Relaxed structures: Co2Ag3Cu3

Shear strain was applied to Co2Ag3Cu3 between [010] and [001]. The strain is the decrease of the right angle between them, in hundredths of a radian. Indices refer to the conventional cell of the ordered crystal (Amm2). Only the atoms relaxed in the strained cells.

Co2Ag3Cu3 (Amm2), spin-polarized, relaxed in r2SCAN:
{"group": "Amm2", "cell": {"a": 2.752, "b": 11.543, "c": 6.914}, "sites": [["Ag", "2a", 0, 0, 0.7137], ["Ag", "4e", 0.5, 0.1225, 0.0211], ["Co", "4e", 0.5, 0.1407, 0.4786], ["Cu", "2a", 0, 0, 0.291], ["Cu", "4d", 0, 0.2379, 0.748]]}

Co2Ag3Cu3 (Amm2), +1.5% shear strain between [010] and [001], spin-polarized, relaxed in PBEsol:
{"group": "Pm", "cell": {"a": 6.707, "b": 2.667, "c": 6.738, "beta": 118.99}, "sites": [["Ag", "1a", 0.2927, 0, 0.0013], ["Ag", "1b", 0.0888, 0.5, 0.2408], ["Ag", "1b", 0.8474, 0.5, 0.7572], ["Co", "1b", 0.3853, 0.5, 0.7078], ["Co", "1b", 0.68, 0.5, 0.2935], ["Cu", "1a", 0.0259, 0, 0.5416], ["Cu", "1a", 0.4832, 0, 0.459], ["Cu", "1a", 0.6968, 0, 0.9987]]}

Co2Ag3Cu3 (Amm2), +3% shear strain between [010] and [001], spin-polarized, relaxed in PBEsol:
{"group": "Pm", "cell": {"a": 6.694, "b": 2.667, "c": 6.708, "beta": 118.33}, "sites": [["Ag", "1a", 0.0026, 0, 0.2935], ["Ag", "1b", 0.2397, 0.5, 0.0877], ["Ag", "1b", 0.7564, 0.5, 0.8468], ["Co", "1b", 0.2945, 0.5, 0.6818], ["Co", "1b", 0.708, 0.5, 0.3848], ["Cu", "1a", 0.4588, 0, 0.4824], ["Cu", "1a", 0.5425, 0, 0.0273], ["Cu", "1a", 0.9975, 0, 0.6957]]}

Co2Ag3Cu3 (Amm2), +3% shear strain between [010] and [001], spin-polarized, relaxed in r2SCAN:
{"group": "Pm", "cell": {"a": 6.644, "b": 2.753, "c": 6.822, "beta": 118.38}, "sites": [["Ag", "1a", 0.2858, 0, 0.2884], ["Ag", "1b", 0.1016, 0.5, 0.8563], ["Ag", "1b", 0.8559, 0.5, 0.0999], ["Co", "1b", 0.3815, 0.5, 0.6638], ["Co", "1b", 0.6621, 0.5, 0.3796], ["Cu", "1a", 0.0142, 0, 0.4905], ["Cu", "1a", 0.4893, 0, 0.0153], ["Cu", "1a", 0.7097, 0, 0.7061]]}

Co2Ag3Cu3 (Amm2), +4.5% shear strain between [010] and [001], spin-polarized, relaxed in PBEsol:
{"group": "Pm", "cell": {"a": 6.651, "b": 2.667, "c": 6.709, "beta": 117.68}, "sites": [["Ag", "1a", 0.0038, 0, 0.2944], ["Ag", "1b", 0.2384, 0.5, 0.0863], ["Ag", "1b", 0.7555, 0.5, 0.8459], ["Co", "1b", 0.2959, 0.5, 0.684], ["Co", "1b", 0.708, 0.5, 0.3844], ["Cu", "1a", 0.4581, 0, 0.4816], ["Cu", "1a", 0.5438, 0, 0.029], ["Cu", "1a", 0.9963, 0, 0.6943]]}

Co2Ag3Cu3 (Amm2), +4.5% shear strain between [010] and [001], spin-polarized, relaxed in r2SCAN:
{"group": "Pm", "cell": {"a": 6.6, "b": 2.753, "c": 6.867, "beta": 118.4}, "sites": [["Ag", "1a", 0.2855, 0, 0.2897], ["Ag", "1b", 0.1016, 0.5, 0.8563], ["Ag", "1b", 0.8556, 0.5, 0.099], ["Co", "1b", 0.3819, 0.5, 0.6648], ["Co", "1b", 0.6621, 0.5, 0.3789], ["Cu", "1a", 0.0143, 0, 0.4908], ["Cu", "1a", 0.489, 0, 0.0162], ["Cu", "1a", 0.7099, 0, 0.7044]]}
